Relaxed structures: Cd2STe

In Cd2STe, every Cd atom was replaced by Zn or Hg. Each began in the structure of Cd2STe, and the atoms and the lattice relaxed within its symmetry.

Zn2STe (P-4m2), relaxed in SCAN (VASP):
{"group": "P-4m2", "cell": {"a": 4.073, "c": 5.677}, "sites": [["S", "1b", 0.5, 0.5, 0], ["Te", "1d", 0, 0, 0.5], ["Zn", "2g", 0, 0.5, 0.2188]]}

Hg2STe (P-4m2), relaxed in SCAN (VASP):
{"group": "P-4m2", "cell": {"a": 4.396, "c": 6.178}, "sites": [["Hg", "2g", 0, 0.5, 0.2274], ["S", "1b", 0.5, 0.5, 0], ["Te", "1d", 0, 0, 0.5]]}

Hg2STe (P-4m2), held on the lattice of Cd2STe, relaxed in PBEsol (Quantum ESPRESSO):
{"group": "P-4m2", "cell": {"a": 4.371, "c": 6.136}, "sites": [["Hg", "2g", 0, 0.5, 0.2205], ["S", "1b", 0.5, 0.5, 0], ["Te", "1d", 0, 0, 0.5]]}

Hg2STe (P-4m2), held on the lattice of Cd2STe, relaxed in PBE (GPAW):
{"group": "P-4m2", "cell": {"a": 4.433, "c": 6.238}, "sites": [["Hg", "2g", 0, 0.5, 0.2235], ["S", "1b", 0.5, 0.5, 0], ["Te", "1d", 0, 0, 0.5]]}

Hg2STe (P-4m2), held on the lattice of Cd2STe, relaxed in SCAN (VASP):
{"group": "P-4m2", "cell": {"a": 4.406, "c": 6.119}, "sites": [["Hg", "2g", 0, 0.5, 0.2274], ["S", "1b", 0.5, 0.5, 0], ["Te", "1d", 0, 0, 0.5]]}
